Orthorhombic TaNbPt4Al10 from first principles

This crystal was derived from NbNi2Al5 (I4/mmm) by replacing Ni by Pt, then replacing 50% of the Nb by Ta in an ordered pattern.

Our DFT code relaxed the cell in r2SCAN, with our DFT code's soft PAW datasets, plane waves to 500 eV, Gaussian smearing of 0.1 eV. A copy was also relaxed with the hybrid HSE06 (our DFT code), PBEsol (our DFT code) and the machine-learned potential PET-OMat-S.

Computing times, on virtual CPUs of a shared AMD EPYC server
Method | k-points | One run
r2SCAN (our DFT code) | 6×6×6 | 90 s on 1 CPU
r2SCAN (VASP) | 6×6×6 | not given
PBEsol (our DFT code) | 6×6×6 | 62 s on 1 CPU
r2SCAN+rVV10+SOC (our DFT code) | 6×6×6 | 80 s on 4 CPUs
MS0 (VASP) | 6×6×6 | not given
HSE06 (our DFT code) | 6×6×6 | 78 s on 8 CPUs
PET-OMat-S | n/a | under 1 s on 1 CPU
One run is the wall time to compute the 16-atom cell from scratch, at fixed geometry with those k-points, plus any analysis of its bands, orbitals and charges, which differs between methods.

HSE06 tends to make a metal's bands too wide and its moments too large, so a GGA is often nearer to measurement. The density of states is a broadened average over interpolated bands, and can be 20% or more from the value at the Fermi level itself.

Property | r2SCAN | HSE06 | PBEsol | PET-OMat-S
Formation energy (eV/atom) | −0.660 | −0.723 | −0.609 | −0.614
Volume per atom (Å³) | 15.23 | 15.24 | 15.13 | 15.52
Bulk modulus (GPa) | n/a | 148 | 149 | 137
Density of states within 0.4 eV of E_F (states/eV per atom) | 0.37 | 0.31 | 0.41 | n/a
Shear modulus (GPa) | n/a | 69 | 65 | 52
Debye temperature from elasticity (K) | n/a | 371 | 361 | 325

It has no band gap in r2SCAN. It has none in HSE06 either.

At 0 K, PBEsol finds no imaginary vibration at the zone centre. Its r2SCAN energy of mixing from NbPt2Al5 and TaPt2Al5 in the I4/mmm structure is +6 meV/atom.

The crystal is orthorhombic, Cmmm (No. 65), with a = 5.745 Å, b = 14.764 Å, c = 5.747 Å. Its sites are Al 2b (0, 1/2, 0), 2d (0, 0, 1/2), 16r (0.249, 0.1351, 0.250); Pt 4i (0, 0.2381, 0), 4j (0, 0.2640, 1/2); Ta 2a (0, 0, 0); Nb 2c (0, 1/2, 1/2).